Relaxed structures: IrNi3Ge2

One point defect at a time was put into IrNi3Ge2: Ni vacancy (4-fold site); Ge vacancy (next to 4 Ir and 5 Ni). The perfect cell has 24 atoms. Its lattice was held, and the atoms relaxed.

A neutral Ni vacancy (4-fold site) in IrNi3Ge2 (Pmc21), 24-atom cell, relaxed in r2SCAN:
23
Lattice="3.7807 0 5.4547 -3.7807 0 5.4547 0 -7.2075 0" pbc="T T T"
Ni 0.013 -2.231 0.626
Ge 0.079 -4.708 1.046
Ni 0.017 -0.333 2.7
Ni -0.011 -4.972 3.347
Ge 1.89 -6.24 3.812
Ge -0.004 -2.579 3.752
Ge -1.89 -6.268 3.962
Ni 1.89 -1.316 4.309
Ni -1.89 -1.299 4.43
Ir -1.89 -3.984 5.017
Ir 1.89 -4.007 5.035
Ni 0.04 -6.868 5.427
Ni 3.74 -6.868 5.427
Ni -0.013 -2.231 6.081
Ge -0.079 -4.708 6.501
Ge 1.89 -0.926 6.642
Ge -1.89 -0.856 6.736
Ni 1.89 -5.868 7.093
Ir -1.89 -3.246 7.715
Ir 1.89 -3.203 7.728
Ni -0.017 -0.333 8.155
Ni 0.011 -4.972 8.802
Ge 0.004 -2.579 9.207

A neutral Ni vacancy (4-fold site) in IrNi3Ge2 (Pmc21), 24-atom cell, relaxed in PBEsol:
23
Lattice="3.7976 0 5.3568 -3.7976 0 5.3568 0 -7.2251 0" pbc="T T T"
Ni 0.019 -2.249 0.647
Ge 0.086 -4.767 1.005
Ni 0.005 -0.29 2.633
Ni -0.018 -4.97 3.323
Ge -0.003 -2.552 3.661
Ge 1.899 -6.226 3.757
Ge -1.899 -6.264 3.925
Ni 1.899 -1.302 4.189
Ni -1.899 -1.295 4.322
Ir -1.899 -3.955 4.938
Ir 1.899 -3.979 4.959
Ni 0.05 -6.933 5.305
Ni 3.747 -6.933 5.305
Ni -0.019 -2.249 6.004
Ge -0.086 -4.767 6.362
Ge 1.899 -0.952 6.54
Ge -1.899 -0.867 6.637
Ni 1.899 -5.892 6.941
Ir -1.899 -3.292 7.592
Ir 1.899 -3.246 7.6
Ni -0.005 -0.29 7.99
Ni 0.018 -4.97 8.679
Ge 0.003 -2.552 9.018

A neutral Ge vacancy (next to 4 Ir and 5 Ni) in IrNi3Ge2 (Pmc21), 24-atom cell, relaxed in r2SCAN:
23
Lattice="3.7807 0 5.4547 -3.7807 0 5.4547 0 -7.2075 0" pbc="T T T"
Ni 0 -6.907 0.017
Ni 0 -2.234 0.636
Ge 0 -4.708 1.045
Ni 0 -0.304 2.707
Ni 0 -4.953 3.389
Ge 0 -2.568 3.759
Ge -1.9 -6.192 3.972
Ge 1.9 -6.192 3.972
Ni -1.908 -1.285 4.346
Ni 1.908 -1.285 4.346
Ir -1.904 -3.94 5.041
Ir 1.904 -3.94 5.041
Ni 0 -6.959 5.42
Ni 0 -2.416 6.103
Ge -1.85 -0.951 6.697
Ge 1.85 -0.951 6.697
Ni -1.748 -5.848 7.024
Ni 1.748 -5.848 7.024
Ir -1.898 -3.263 7.717
Ir 1.898 -3.263 7.717
Ni 0 -0.268 8.201
Ni 0 -4.934 8.65
Ge 0 -2.625 9.197

A neutral Ge vacancy (next to 4 Ir and 5 Ni) in IrNi3Ge2 (Pmc21), 24-atom cell, relaxed in PBEsol:
23
Lattice="3.7976 0 5.3568 -3.7976 0 5.3568 0 -7.2251 0" pbc="T T T"
Ni 0 -2.25 0.665
Ge 0 -4.765 1.006
Ni 0 -0.256 2.631
Ni 0 -4.941 3.36
Ge 0 -2.537 3.668
Ge -1.9 -6.191 3.926
Ge 1.9 -6.191 3.926
Ni -1.918 -1.28 4.231
Ni 1.918 -1.28 4.231
Ir -1.911 -3.921 4.962
Ir 1.911 -3.921 4.962
Ni 0 -7.017 5.299
Ni 0 -2.427 6.021
Ge -1.861 -0.971 6.601
Ge 1.861 -0.971 6.601
Ni -1.729 -5.866 6.863
Ni 1.729 -5.866 6.863
Ir -1.904 -3.306 7.59
Ir 1.904 -3.306 7.59
Ni 0 -0.248 8.032
Ni 0 -4.951 8.555
Ge 0 -2.608 9.022
Ni 0 -6.964 10.701
